Relaxed structures: HfZrSe4

In a sheet of HfZrSe4, a fraction x of the Zr atoms was replaced by Sn. Every composition used one cell of 12 atoms with 2 of these sites, and the atoms and the in-plane lattice relaxed.

A sheet of HfZrSe4, relaxed in PBEsol (VASP):
12
Lattice="6.4548 3.726 0 -6.4548 3.726 0 0 0 16.1891" pbc="T T F"
Se -1.094 1.863 6.518
Se -4.286 3.726 6.524
Se 2.169 3.726 6.524
Se -1.094 5.589 6.518
Zr 0 0 8.095
Hf -3.227 1.863 8.095
Hf 3.227 1.863 8.095
Zr 0 3.726 8.095
Se 1.094 1.863 9.671
Se -2.169 3.726 9.665
Se 4.286 3.726 9.665
Se 1.094 5.589 9.671

A sheet of Hf2ZrSnSe8, relaxed in PBEsol (VASP):
12
Lattice="6.5087 3.747 0 -6.5087 3.747 0 0 0 16.1742" pbc="T T F"
Se -1.122 1.901 6.499
Se -4.292 3.747 6.507
Se 2.184 3.747 6.525
Se -1.122 5.593 6.499
Sn 0 0 8.087
Hf -3.254 1.874 8.087
Hf 3.254 1.874 8.087
Zr 0 3.747 8.087
Se -2.184 3.747 9.649
Se 1.122 1.901 9.675
Se 4.292 3.747 9.667
Se 1.122 5.593 9.675
